PrMn2SiGe (Cmcm)

This crystal was built from PrMn2Si2 (I4/mmm) by replacing 50% of the Si by Ge in an ordered pattern. Under PBEsol, the cell relaxed in another spin state than its last run found. The relaxed state has a net moment of 7.2 μB per cell, against 10.4, and lies 0.650 eV per cell higher. The last PBEsol run on this cell left a force of 0.12 eV/Å and a stress of 1.1 GPa, so it isn't at rest in the electronic state that this run found.

We optimised the atoms and lattice with plane-wave PBEsol in VASP, keeping the symmetry. We then ran the hybrid HSE06 (our DFT code) on the result. For comparison we relaxed it with the machine-learned potential MACE-MPA-0.

Computing times, on virtual CPUs of a shared AMD EPYC server
Method | k-points | One run
PBEsol (VASP) | 6×6×6 | not given
MS1 (VASP) | 6×6×6 | not given
HSE06 (our DFT code) | 6×6×6 | 36 min on 16 CPUs
MACE-MPA-0 | n/a | under 1 s on 1 CPU
PBEsol+DMFT (w2dynamics) | 6×8×8 | not given
One run is the wall time to compute the 10-atom cell from scratch, at fixed geometry with those k-points, plus any analysis of its bands, orbitals and charges, which differs between methods. DMFT's k-points and times are for primitive cells, which can have fewer atoms, and one run covers its bands and all the iterations of its loop.

The formation energy's elemental references include antiferromagnetic fcc Mn. PBEsol: Without U the 4f levels lie too near the Fermi level. HSE06: An open 4f shell can settle in one of several states, which need not be the lowest. HSE06 tends to make a metal's bands too wide and its moments too large, so a GGA is often nearer to measurement. The spins were started parallel, and another order may lie lower.

data_PrMn2SiGe
_symmetry_space_group_name_H-M 'Cmcm'
_symmetry_Int_Tables_number 63
_cell_length_a 5.537
_cell_length_b 10.352
_cell_length_c 5.534
_cell_angle_alpha 90
_cell_angle_beta 90
_cell_angle_gamma 90
loop_
_atom_site_label
_atom_site_fract_x
_atom_site_fract_y
_atom_site_fract_z
Si1 0 0.125 0.25
Ge1 0 0.3678 0.25
Mn1 0.2465 0 0
Pr1 0 0.2496 0.75

Property | PBEsol | HSE06 | MACE-MPA-0
Formation energy (eV/atom) | −0.526 | n/a | −0.538
Spin moment per atom (μB) | 1.04 | 1.87 | n/a
Volume per atom (Å³) | 15.86 | n/a | 17.63
Bulk modulus (GPa) | n/a | n/a | 87

It has no band gap in PBEsol, and the states at the Fermi level are mainly Pr f and Mn d. It has none in HSE06 either. With 8×7×8 k-points in place of 6×6×6, PBEsol converged to another spin state. PBEsol+U in our DFT code has no result, as its electronic state failed the program's own checks. r2SCAN in our DFT code has no result, as its electronic state failed the program's own checks. Dynamical mean-field theory (PBEsol+DMFT in w2dynamics; U = 6 eV and J = 0.76 eV on Mn d; no 4f states) describes the paramagnet at 600 K. Such results depend on U and J. The paramagnet is a bad metal, in which d electrons of Mn scatter too strongly to form quasiparticles, so it has no mass enhancement. It has unscreened d moments of up to 2.0 μB.

At 0 K, MACE-MPA-0 finds no imaginary vibration in a supercell of 80 atoms.